Relaxed structures: Ge2SSe

In Ge2SSe, every Ge atom was replaced by Cd, Sn or Pb. Each began in the structure of Ge2SSe, and the atoms and the lattice relaxed within its symmetry.

Cd2SSe (P4/nmm), relaxed in r2SCAN+rVV10 (VASP):
{"group": "P4/nmm", "origin": 2, "cell": {"a": 3.937, "c": 11.097}, "sites": [["Cd", "2c", 0.25, 0.25, 0.381], ["Cd", "2c", 0.25, 0.25, 0.8669], ["S", "2c", 0.25, 0.25, 0.6213], ["Se", "2c", 0.25, 0.25, 0.128]]}

Sn2SSe (Pmn21), relaxed in r2SCAN+rVV10 (VASP):
{"group": "Pmn2_1", "cell": {"a": 4.04, "b": 11.35, "c": 4.525}, "sites": [["S", "2a", 0, 0.4019, 0.006], ["Se", "2a", 0, 0.8951, 0.4787], ["Sn", "2a", 0, 0.1366, 0.3853], ["Sn", "2a", 0, 0.6278, 0.13]]}

Pb2SSe (P4/nmm), relaxed in r2SCAN+rVV10 (VASP):
{"group": "P4/nmm", "origin": 2, "cell": {"a": 4.275, "c": 12.119}, "sites": [["Pb", "2c", 0.25, 0.25, 0.3794], ["Pb", "2c", 0.25, 0.25, 0.8696], ["S", "2c", 0.25, 0.25, 0.623], ["Se", "2c", 0.25, 0.25, 0.1259]]}
